Relaxed structures: MoSSe

Hydrostatic pressure was applied to MoSSe. The atoms and the lattice relaxed at each pressure.

MoSSe (Cm), at 0.5 GPa, relaxed in PBE+D3(BJ):
{"group": "Cm", "cell": {"a": 25.346, "b": 3.207, "c": 5.55, "beta": 102.55}, "sites": [["Mo", "2a", 0.1225, 0.5, 0.2921], ["Mo", "2a", 0.1227, 0, 0.786], ["Mo", "2a", 0.3774, 0, 0.7082], ["Mo", "2a", 0.3774, 0.5, 0.2136], ["S", "2a", 0.0605, 0, 0.3943], ["S", "2a", 0.3149, 0.5, 0.4823], ["S", "2a", 0.4391, 0, 0.1057], ["S", "2a", 0.4402, 0.5, 0.6064], ["Se", "2a", 0.0541, 0.5, 0.8877], ["Se", "2a", 0.1908, 0.5, 0.0247], ["Se", "2a", 0.1921, 0, 0.5233], ["Se", "2a", 0.3084, 0, 0.9757]]}

MoSSe (Cm), at 1 GPa, relaxed in PBE+D3(BJ):
{"group": "Cm", "cell": {"a": 25.202, "b": 3.202, "c": 5.541, "beta": 102.61}, "sites": [["Mo", "2a", 0.1224, 0.5, 0.2921], ["Mo", "2a", 0.1227, 0, 0.786], ["Mo", "2a", 0.3774, 0, 0.7083], ["Mo", "2a", 0.3774, 0.5, 0.2136], ["S", "2a", 0.0601, 0, 0.3938], ["S", "2a", 0.3145, 0.5, 0.4818], ["S", "2a", 0.4396, 0, 0.1062], ["S", "2a", 0.4406, 0.5, 0.6068], ["Se", "2a", 0.0537, 0.5, 0.8872], ["Se", "2a", 0.1912, 0.5, 0.0252], ["Se", "2a", 0.1926, 0, 0.5236], ["Se", "2a", 0.308, 0, 0.9753]]}

MoSSe (Cm), at 1.5 GPa, relaxed in PBE+D3(BJ):
{"group": "Cm", "cell": {"a": 25.073, "b": 3.197, "c": 5.533, "beta": 102.65}, "sites": [["Mo", "2a", 0.1224, 0.5, 0.2921], ["Mo", "2a", 0.1227, 0, 0.7859], ["Mo", "2a", 0.3774, 0, 0.7083], ["Mo", "2a", 0.3775, 0.5, 0.2136], ["S", "2a", 0.0597, 0, 0.3934], ["S", "2a", 0.3141, 0.5, 0.4814], ["S", "2a", 0.4399, 0, 0.1066], ["S", "2a", 0.4409, 0.5, 0.6072], ["Se", "2a", 0.0533, 0.5, 0.8868], ["Se", "2a", 0.1915, 0.5, 0.0257], ["Se", "2a", 0.1929, 0, 0.5239], ["Se", "2a", 0.3076, 0, 0.975]]}

MoSSe (Cm), at 2 GPa, relaxed in PBE+D3(BJ):
{"group": "Cm", "cell": {"a": 24.959, "b": 3.192, "c": 5.524, "beta": 102.7}, "sites": [["Mo", "2a", 0.1224, 0.5, 0.2921], ["Mo", "2a", 0.1227, 0, 0.7859], ["Mo", "2a", 0.3774, 0, 0.7083], ["Mo", "2a", 0.3775, 0.5, 0.2137], ["S", "2a", 0.0593, 0, 0.3931], ["S", "2a", 0.3138, 0.5, 0.4811], ["S", "2a", 0.4403, 0, 0.107], ["S", "2a", 0.4412, 0.5, 0.6075], ["Se", "2a", 0.053, 0.5, 0.8864], ["Se", "2a", 0.1919, 0.5, 0.0261], ["Se", "2a", 0.1933, 0, 0.5242], ["Se", "2a", 0.3073, 0, 0.9747]]}
